Relaxed structures: Sb2STe2

Sheets with different numbers of (0001) layers were taken from layered Sb2STe2, stacked as in the bulk. Each sheet stands free in vacuum, and its atoms and in-plane lattice relaxed.

Sb2STe2 (R3m), relaxed in PBE+D3(BJ) (GPAW):
{"group": "R3m", "cell": {"a": 4.138, "c": 28.6}, "sites": [["S", "3a", 0, 0, 0.7863], ["Sb", "3a", 0, 0, 0.4068], ["Sb", "3a", 0, 0, 0.5982], ["Te", "3a", 0, 0, 0.005], ["Te", "3a", 0, 0, 0.2036]]}
